Relaxed structures: PtPdTe3Se

In PtPdTe3Se, a fraction x of the Se atoms was replaced by S. Every composition used one cell of 12 atoms with 2 of these sites, and the atoms and the lattice relaxed.

PtPdTe3Se (Cm), relaxed in r2SCAN+D3(BJ) (our DFT code):
{"group": "Cm", "cell": {"a": 6.902, "b": 3.98, "c": 10.192, "beta": 90.02}, "sites": [["Pd", "2a", 0.0004, 0, 0.0107], ["Pt", "2a", 0.4997, 0.5, 0.4938], ["Se", "2a", 0.3334, 0, 0.1313], ["Te", "2a", 0.1664, 0.5, 0.3565], ["Te", "2a", 0.1673, 0.5, 0.8779], ["Te", "2a", 0.3328, 0, 0.6298]]}

PtPdTe3Se (Cm), relaxed in rVV10 (our DFT code):
{"group": "Cm", "cell": {"a": 7.05, "b": 4.065, "c": 10.472, "beta": 90.01}, "sites": [["Pd", "2a", 0.0002, 0, 0.0111], ["Pt", "2a", 0.4999, 0.5, 0.4933], ["Se", "2a", 0.3331, 0, 0.1311], ["Te", "2a", 0.1667, 0.5, 0.3565], ["Te", "2a", 0.1672, 0.5, 0.8792], ["Te", "2a", 0.3329, 0, 0.6288]]}

PtPdTe3Se (Cm), relaxed in HSE06+D3(BJ) (our DFT code):
{"group": "Cm", "cell": {"a": 6.836, "b": 3.941, "c": 9.734, "beta": 90.05}, "sites": [["Pd", "2a", 0.0001, 0, 0.0105], ["Pt", "2a", 0.5, 0.5, 0.4946], ["Se", "2a", 0.3333, 0, 0.1328], ["Te", "2a", 0.1666, 0.5, 0.3532], ["Te", "2a", 0.1668, 0.5, 0.8744], ["Te", "2a", 0.3333, 0, 0.6345]]}

PtPdTe3Se (Cm), relaxed in rev-vdW-DF2 (CP2K):
{"group": "Cm", "cell": {"a": 6.989, "b": 4.031, "c": 10.466, "beta": 90.03}, "sites": [["Pd", "2a", 0.0002, 0, 0.014], ["Pt", "2a", 0.4998, 0.5, 0.4919], ["Se", "2a", 0.3334, 0, 0.1317], ["Te", "2a", 0.1664, 0.5, 0.3544], ["Te", "2a", 0.167, 0.5, 0.8801], ["Te", "2a", 0.3331, 0, 0.6279]]}

Pt2Pd2Te6SeS (Cm), relaxed in rVV10 (our DFT code):
{"group": "Cm", "cell": {"a": 21.948, "b": 4.046, "c": 7.013, "beta": 108.58}, "sites": [["Pd", "2a", 0.0068, 0, 0.0128], ["Pd", "2a", 0.0084, 0.5, 0.5029], ["Pt", "2a", 0.2453, 0, 0.2455], ["Pt", "2a", 0.246, 0.5, 0.7455], ["S", "2a", 0.0634, 0, 0.3942], ["Se", "2a", 0.0671, 0.5, 0.9019], ["Te", "2a", 0.1759, 0.5, 0.3433], ["Te", "2a", 0.1767, 0, 0.8431], ["Te", "2a", 0.3141, 0.5, 0.1477], ["Te", "2a", 0.3145, 0, 0.6463], ["Te", "2a", 0.4387, 0, 0.1065], ["Te", "2a", 0.4432, 0.5, 0.6102]]}

Pt2Pd2Te6SeS (Cm), relaxed in SCAN+rVV10 (VASP):
{"group": "Cm", "cell": {"a": 21.023, "b": 3.951, "c": 6.853, "beta": 109.0}, "sites": [["Pd", "2a", 0.0053, 0, 0.0107], ["Pd", "2a", 0.0066, 0.5, 0.5022], ["Pt", "2a", 0.2465, 0, 0.2466], ["Pt", "2a", 0.2471, 0.5, 0.7465], ["S", "2a", 0.0639, 0, 0.3952], ["Se", "2a", 0.0674, 0.5, 0.9018], ["Te", "2a", 0.1769, 0.5, 0.3439], ["Te", "2a", 0.1776, 0, 0.844], ["Te", "2a", 0.3153, 0.5, 0.1485], ["Te", "2a", 0.3156, 0, 0.6475], ["Te", "2a", 0.4368, 0, 0.1048], ["Te", "2a", 0.4409, 0.5, 0.6083]]}

Pt2Pd2Te6SeS (Cm), relaxed in HSE06+D3(BJ) (our DFT code):
{"group": "Cm", "cell": {"a": 20.481, "b": 3.923, "c": 6.802, "beta": 109.37}, "sites": [["Pd", "2a", 0.0064, 0, 0.0122], ["Pd", "2a", 0.0083, 0.5, 0.503], ["Pt", "2a", 0.2457, 0, 0.2461], ["Pt", "2a", 0.2468, 0.5, 0.7462], ["S", "2a", 0.0649, 0, 0.3965], ["Se", "2a", 0.0674, 0.5, 0.9018], ["Te", "2a", 0.1739, 0.5, 0.342], ["Te", "2a", 0.175, 0, 0.8405], ["Te", "2a", 0.3168, 0.5, 0.1512], ["Te", "2a", 0.3176, 0, 0.649], ["Te", "2a", 0.4364, 0, 0.1044], ["Te", "2a", 0.4407, 0.5, 0.607]]}

Pt2Pd2Te6SeS (Cm), relaxed in rev-vdW-DF2 (CP2K):
{"group": "Cm", "cell": {"a": 21.938, "b": 4.009, "c": 6.948, "beta": 108.4}, "sites": [["Pd", "2a", 0.0084, 0, 0.0154], ["Pd", "2a", 0.0102, 0.5, 0.5038], ["Pt", "2a", 0.2445, 0, 0.2447], ["Pt", "2a", 0.2453, 0.5, 0.7448], ["S", "2a", 0.0633, 0, 0.3939], ["Se", "2a", 0.0675, 0.5, 0.9026], ["Te", "2a", 0.1747, 0.5, 0.3423], ["Te", "2a", 0.1756, 0, 0.8418], ["Te", "2a", 0.3135, 0.5, 0.1474], ["Te", "2a", 0.314, 0, 0.6457], ["Te", "2a", 0.4391, 0, 0.1067], ["Te", "2a", 0.4439, 0.5, 0.6109]]}

PtPdTe3S (Cm), relaxed in r2SCAN+D3(BJ) (our DFT code):
{"group": "Cm", "cell": {"a": 6.839, "b": 3.945, "c": 10.016, "beta": 90.01}, "sites": [["Pd", "2a", 0.0005, 0, 0.9811], ["Pt", "2a", 0.4996, 0.5, 0.5106], ["S", "2a", 0.3335, 0, 0.8691], ["Te", "2a", 0.1664, 0.5, 0.652], ["Te", "2a", 0.1674, 0.5, 0.1169], ["Te", "2a", 0.3326, 0, 0.3704]]}

PtPdTe3S (Cm), relaxed in rVV10 (our DFT code):
{"group": "Cm", "cell": {"a": 6.98, "b": 4.026, "c": 10.302, "beta": 90.02}, "sites": [["Pd", "2a", 0.0004, 0, 0.9805], ["Pt", "2a", 0.4997, 0.5, 0.5112], ["S", "2a", 0.3333, 0, 0.8693], ["Te", "2a", 0.1666, 0.5, 0.6521], ["Te", "2a", 0.1674, 0.5, 0.1153], ["Te", "2a", 0.3327, 0, 0.3716]]}

PtPdTe3S (Cm), relaxed in HSE06+D3(BJ) (our DFT code):
{"group": "Cm", "cell": {"a": 6.773, "b": 3.904, "c": 9.569, "beta": 90.01}, "sites": [["Pd", "2a", 0.0002, 0, 0.019], ["Pt", "2a", 0.4998, 0.5, 0.4904], ["S", "2a", 0.3333, 0, 0.1321], ["Te", "2a", 0.1667, 0.5, 0.3443], ["Te", "2a", 0.1671, 0.5, 0.8797], ["Te", "2a", 0.333, 0, 0.6346]]}
